Monoclinic Au3Zn5Cu3 from first principles

This crystal was derived from Au3Cu8 (C2/m) by replacing 62.5% of the Cu by Zn in an ordered pattern.

Structure relaxed by r2SCAN in our DFT code. Relaxed separately: the hybrid HSE06 (our DFT code) and the machine-learned potential PET-OMat-S.

Computing times, on virtual CPUs of a shared AMD EPYC server
Method | k-points | One run
r2SCAN (our DFT code) | 10×10×4 | 4.3 min on 1 CPU
r2SCAN (GPAW) | 10×10×4 | not given
r2SCAN+SOC (our DFT code) | 10×10×4 | 2.7 min on 6 CPUs
HSE06 (our DFT code) | 10×10×4 | 91 s on 16 CPUs
PET-OMat-S | n/a | under 1 s on 1 CPU
One run is the wall time to compute the 11-atom cell from scratch, at fixed geometry with those k-points, plus any analysis of its bands, orbitals and charges, which differs between methods.

HSE06 tends to make a metal's bands too wide and its moments too large, so a GGA is often nearer to measurement. The density of states is a broadened average over interpolated bands, and can be 20% or more from the value at the Fermi level itself.

data_Au3Zn5Cu3
_symmetry_space_group_name_H-M 'Cm'
_symmetry_Int_Tables_number 8
_cell_length_a 8.716
_cell_length_b 3.713
_cell_length_c 9.95
_cell_angle_alpha 90
_cell_angle_beta 105.18
_cell_angle_gamma 90
loop_
_atom_site_label
_atom_site_fract_x
_atom_site_fract_y
_atom_site_fract_z
Zn1 0.8264 0 0.7294
Zn2 0.1785 0 0.2712
Cu1 0.7217 0 0.0915
Zn3 0.2621 0 0.9142
Cu2 0.6439 0 0.453
Zn4 0.3682 0 0.5444
Cu3 0.5485 0 0.8214
Zn5 0.4509 0 0.1783
Au1 0.9912 0 0.9974
Au2 0.9072 0 0.3571
Au3 0.1014 0 0.6421

Property | r2SCAN | HSE06 | PET-OMat-S
Formation energy (eV/atom) | −0.160 | −0.195 | −0.160
Volume per atom (Å³) | 14.13 | 14.54 | 14.67
Bulk modulus (GPa) | n/a | n/a | 113
Density of states within 0.4 eV of E_F (states/eV per atom) | 0.25 | 0.22 | n/a

It has no band gap in r2SCAN. It has none in HSE06 either.

At 0 K, PET-OMat-S finds no imaginary vibration in a supercell of 44 atoms. Its r2SCAN energy of mixing from Au3Cu8 and Au3Zn8 in the C2/m structure is −54 meV/atom.